Ba2Ir2Al7Tl (P2/m)

Ba2Ir2Al7Tl was modelled from BaIrIn4 (Pmma) by replacing 87.5% of the In by Al in an ordered pattern, then replacing In by Tl.

Method
The geometry is from r2SCAN (our DFT code, 500 eV cutoff) under symmetry constraints. Values from the hybrid HSE06 (our DFT code) and PBEsol (our DFT code) follow a separate relaxation.

Computing times, on virtual CPUs of a shared Intel Xeon server
Method | k-points | One run
r2SCAN (our DFT code) | 4×7×4 | 3.1 min on 1 CPU
r2SCAN (VASP) | 4×7×4 | not given
PBEsol (our DFT code) | 4×7×4 | 2 min on 1 CPU
mBEEF (VASP) | 4×7×4 | not given
r2SCAN+D3(BJ) (our DFT code) | 4×7×4 | 4.5 min on 2 CPUs
HSE06 (our DFT code) | 4×7×4 | 2.3 min on 4 CPUs
One run is the wall time to compute the 12-atom cell from scratch, at fixed geometry with those k-points, plus any analysis of its bands, orbitals and charges, which differs between methods.

HSE06 tends to make a metal's bands too wide and its moments too large, so a GGA is often nearer to measurement. The density of states is a broadened average over interpolated bands, and can be 20% or more from the value at the Fermi level itself.

Structure
data_Ba2Ir2Al7Tl
_symmetry_space_group_name_H-M 'P2/m'
_symmetry_Int_Tables_number 10
_cell_length_a 7.885
_cell_length_b 4.14
_cell_length_c 8.309
_cell_angle_alpha 90
_cell_angle_beta 96.37
_cell_angle_gamma 90
loop_
_atom_site_label
_atom_site_fract_x
_atom_site_fract_y
_atom_site_fract_z
Al1 0 0 0
Tl1 0 0 0.5
Al2 0.0319 0.5 0.7727
Al3 0.2539 0.5 0.071
Al4 0.3058 0.5 0.4057
Ba1 0.6135 0 0.2377
Ir1 0.1834 0 0.2485

Properties
Property | Method and value
Formation energy (eV/atom) | r2SCAN gives −0.458, HSE06 gives −0.495, PBEsol gives −0.406
Volume per atom (Å³) | r2SCAN gives 22.46, HSE06 gives 22.14, PBEsol gives 21.65
Bulk modulus (GPa) | PBEsol gives 62
Density of states within 0.4 eV of E_F (states/eV per atom) | r2SCAN gives 0.31, HSE06 gives 0.26, PBEsol gives 0.34
Shear modulus (GPa) | PBEsol gives 34
Debye temperature from elasticity (K) | PBEsol gives 266

It has no band gap in r2SCAN. It has none in HSE06 either. With 5×10×5 k-points in place of 4×7×4, r2SCAN gives a density of states within 0.4 eV of E_F of 0.34 states/eV per atom.

Stability
At 0 K, PBEsol finds no imaginary vibration at the zone centre.